Relaxed structures: In3Ga5P7Sb

In In3Ga5P7Sb, one In atom in 6 (site 2 of 3) was replaced by Al or Ti. All runs used one cell of 32 atoms, in which the atoms and the lattice relaxed.

In3Ga5P7Sb (Pm), relaxed in SG4 (VASP):
{"group": "Pm", "cell": {"a": 6.966, "b": 3.989, "c": 13.351, "beta": 99.84}, "sites": [["Ga", "1a", 0.0059, 0, 0.5101], ["Ga", "1a", 0.5001, 0, 0.9909], ["Ga", "1a", 0.7573, 0, 0.7576], ["Ga", "1b", 0.2479, 0.5, 0.7552], ["Ga", "1b", 0.9956, 0.5, 0.9873], ["In", "1a", 0.2131, 0, 0.2296], ["In", "1b", 0.5058, 0.5, 0.5246], ["In", "1b", 0.7681, 0.5, 0.2401], ["P", "1a", 0.1779, 0, 0.0397], ["P", "1a", 0.4377, 0, 0.8088], ["P", "1a", 0.714, 0, 0.5798], ["P", "1a", 0.9394, 0, 0.3274], ["P", "1b", 0.1735, 0.5, 0.5747], ["P", "1b", 0.6882, 0.5, 0.0463], ["P", "1b", 0.9371, 0.5, 0.8106], ["Sb", "1b", 0.4385, 0.5, 0.3174]]}

Al substituting for In (site 2 of 3) in In3Ga5P7Sb (Pm), 1 in 6, relaxed in r2SCAN (VASP):
32
Lattice="0 -8.01 0 6.9615 -4.005 -0.0029 -2.3259 4.005 13.1418" pbc="T T T"
Ga 3.445 -5.993 0.08
Ga -0.001 -4.005 0.137
Ga 3.445 -2.017 0.08
Ga -0.013 0 0.155
P 3.467 -6 2.489
P 0.006 -4.005 2.472
P 3.467 -2.01 2.489
P -0.002 0 2.478
Ga 4.669 -8.01 3.233
Ga 1.125 -6.01 3.198
Ga 4.669 -4.005 3.227
Ga 1.125 -2 3.198
P 1.033 -6.019 5.535
P 1.033 -1.991 5.535
P 4.772 -8.01 5.635
P 4.768 -4.005 5.6
In 2.341 -8.01 6.337
In 2.334 -4.005 6.26
Ga 5.808 -10.029 6.472
Ga 5.808 -5.991 6.472
P -1.09 -1.914 8.906
P -1.09 1.914 8.906
Sb 2.332 -4.005 8.968
Sb 2.221 0 9.063
Al -0.177 0 9.937
In -0.141 -4.005 9.964
In 3.67 -6.012 10.086
In 3.67 -1.998 10.086
P -0.07 0 12.376
P -0.055 -4.005 12.519
P 3.481 -6.008 12.594
P 3.481 -2.002 12.594

Al substituting for In (site 2 of 3) in In3Ga5P7Sb (Pm), 1 in 6, relaxed in PBEsol (VASP):
32
Lattice="0 -7.966 0 6.9537 -3.983 0.0015 -2.3151 3.983 13.108" pbc="T T T"
Ga 3.441 -5.961 0.083
Ga 0.002 -3.983 0.139
Ga 3.441 -2.005 0.083
Ga -0.013 0 0.156
P 3.464 -5.968 2.487
P 0.007 -3.983 2.47
P 3.464 -1.998 2.487
P -0.003 0 2.477
Ga 4.665 -7.966 3.214
Ga 1.129 -5.978 3.183
Ga 4.664 -3.983 3.211
Ga 1.129 -1.988 3.183
P 1.033 -5.987 5.52
P 1.033 -1.98 5.52
P 4.772 -7.966 5.615
P 4.769 -3.983 5.585
In 2.341 -3.983 6.232
In 2.348 -7.966 6.308
Ga 5.802 -9.971 6.454
Ga 5.802 -5.961 6.454
Sb 2.31 -3.983 8.942
P -1.081 -1.903 8.878
P -1.081 1.903 8.878
Sb 2.229 0 9.034
Al -0.17 0 9.933
In -0.153 -3.983 9.962
In 3.689 -5.97 10.076
In 3.689 -1.996 10.076
P -0.061 0 12.359
P -0.05 -3.983 12.499
P 3.483 -5.973 12.572
P 3.483 -1.993 12.572

Al substituting for In (site 2 of 3) in In3Ga5P7Sb (Pm), 1 in 6, relaxed in SG4 (VASP):
32
Lattice="0 -7.9478 0 6.929 -3.9739 -0.0015 -2.3126 3.9739 13.0861" pbc="T T T"
Ga 3.423 -5.946 0.078
Ga -0.002 -3.974 0.144
Ga 3.423 -2.002 0.078
Ga -0.016 0 0.153
P 3.45 -5.954 2.478
P 0.005 -3.974 2.471
P 3.45 -1.994 2.478
P -0.003 0 2.469
Ga 4.644 -7.948 3.209
Ga 1.124 -5.966 3.18
Ga 4.646 -3.974 3.202
Ga 1.124 -1.982 3.18
P 1.024 -5.978 5.51
P 1.024 -1.97 5.51
P 4.754 -7.948 5.602
P 4.754 -3.974 5.568
In 2.329 -3.974 6.209
In 2.34 -7.948 6.311
Ga 5.777 -9.948 6.44
Ga 5.777 -5.948 6.44
Sb 2.316 -3.974 8.916
P -1.073 -1.901 8.854
P -1.073 1.901 8.854
Sb 2.211 0 9.035
In -0.144 -3.974 9.941
Al -0.188 0 9.917
In 3.681 -5.957 10.063
In 3.681 -1.991 10.063
P -0.074 0 12.335
P -0.058 -3.974 12.474
P 3.461 -5.959 12.555
P 3.461 -1.989 12.555

Ti substituting for In (site 2 of 3) in In3Ga5P7Sb (Pm), 1 in 6, spin-polarized, relaxed in r2SCAN (VASP):
32
Lattice="0 -7.9953 0 6.8915 -3.9977 0 -2.2981 3.9977 13.2724" pbc="T T T"
Ga 3.426 -5.96 0.101
Ga 3.426 -2.035 0.101
Ga 0.041 -3.998 0.188
Ga 0.018 0 0.172
P 3.438 -5.988 2.509
P -0.013 -3.998 2.529
P 3.438 -2.007 2.509
P 0.018 0 2.504
Ga 1.124 -5.996 3.241
Ga 1.124 -1.999 3.241
Ga 4.588 -7.995 3.257
Ga 4.628 -3.998 3.25
P 4.655 -7.995 5.645
P 1.032 -6.009 5.587
P 4.727 -3.998 5.63
P 1.032 -1.987 5.587
In 2.312 -3.998 6.334
Ga 5.73 -9.967 6.451
In 2.278 -7.995 6.505
Ga 5.73 -6.024 6.451
P -1.036 -2.028 8.872
P -1.036 2.028 8.872
Sb 2.492 -3.998 9.061
Sb 1.979 0 9.249
Ti -0.542 0 10.046
In 0.017 -3.998 10.082
In 3.688 -6.109 10.221
In 3.688 -1.886 10.221
P -0.048 0 12.55
P -0.01 -3.998 12.643
P 3.479 -5.999 12.739
P 3.479 -1.996 12.739

Ti substituting for In (site 2 of 3) in In3Ga5P7Sb (Pm), 1 in 6, spin-polarized, relaxed in PBEsol (VASP) (doubtful: this method may have relaxed the cell to another structure than the given one):
32
Lattice="0 -7.9622 0 6.7926 -3.9811 -0.0066 -2.2779 3.9811 13.1807" pbc="T T T"
Ga 3.374 -5.933 0.084
Ga 0.021 -3.981 0.129
Ga 3.374 -2.029 0.084
Ga 0.034 0 0.183
P 3.394 -5.95 2.48
P -0.022 -3.981 2.474
P 3.394 -2.013 2.48
P 0.048 0 2.506
Ga 4.502 -7.962 3.221
Ga 1.113 -5.949 3.218
Ga 4.575 -3.981 3.228
Ga 1.113 -2.013 3.218
P 4.561 -7.962 5.609
P 1.018 -5.946 5.559
P 4.687 -3.981 5.595
P 1.018 -2.016 5.559
Ga 5.637 -9.913 6.42
Ga 5.637 -6.012 6.42
In 2.312 -3.981 6.371
In 2.194 0 6.449
P -0.973 -2.058 8.823
P -0.973 2.058 8.823
Sb 2.785 -3.981 9.079
Sb 1.574 0 9.149
In 0.217 -3.981 9.987
Ti -0.933 0 10.037
In 3.626 -6.377 10.121
In 3.626 -1.585 10.121
P -0.054 0 12.404
P 0.006 -3.981 12.535
P 3.416 -6.001 12.621
P 3.416 -1.961 12.621
